CrTiHfN3 (I4mm)

The starting structure is that of HfN (Fm-3m), with 1/3 of the Hf replaced by Cr and 1/3 of the Hf replaced by Ti in one ordered arrangement.

The geometry is from PBEsol (Quantum ESPRESSO, 45 Ry cutoff) under symmetry constraints. Values from the machine-learned potential MACE-MPA-0 follow a separate relaxation.

Computing times, on virtual CPUs of a shared server
Method | k-points | One run
PBEsol (Quantum ESPRESSO) | 11×11×11 | 85 s on 8 CPUs
MACE-MPA-0 | n/a | under 1 s on 1 CPU
One run is the wall time to compute the 6-atom cell from scratch, at fixed geometry with those k-points, plus any analysis of its bands, orbitals and charges, which differs between methods.

The density of states is a broadened average over interpolated bands, and can be 20% or more from the value at the Fermi level itself. Bulk CrTiHfN3 was computed with parallel spins. At its relaxed geometry under PBEsol, one antiparallel start ends about 210 meV per magnetic atom higher, and no other order was tried.

data_CrTiHfN3
_symmetry_space_group_name_H-M 'I4mm'
_symmetry_Int_Tables_number 107
_cell_length_a 3.052
_cell_length_b 3.052
_cell_length_c 12.806
_cell_angle_alpha 90
_cell_angle_beta 90
_cell_angle_gamma 90
loop_
_atom_site_label
_atom_site_fract_x
_atom_site_fract_y
_atom_site_fract_z
N1 0 0 0.164
N2 0 0 0.8322
N3 0 0 0.5031
Ti1 0 0 0.0114
Cr1 0 0 0.6602
Hf1 0 0 0.329

Property | PBEsol | MACE-MPA-0
Formation energy (eV/atom) | −1.479 | −1.348
Spin moment per atom (μB) | 0.35 | n/a
Volume per atom (Å³) | 9.94 | 10.17
Bulk modulus (GPa) | n/a | 224
Density of states at E_F (states/eV per atom) | 0.36 | n/a

It has no band gap in PBEsol, and the states at the Fermi level are mainly Cr d and Ti d.

At 0 K, MACE-MPA-0 finds no imaginary vibration in a supercell of 24 atoms.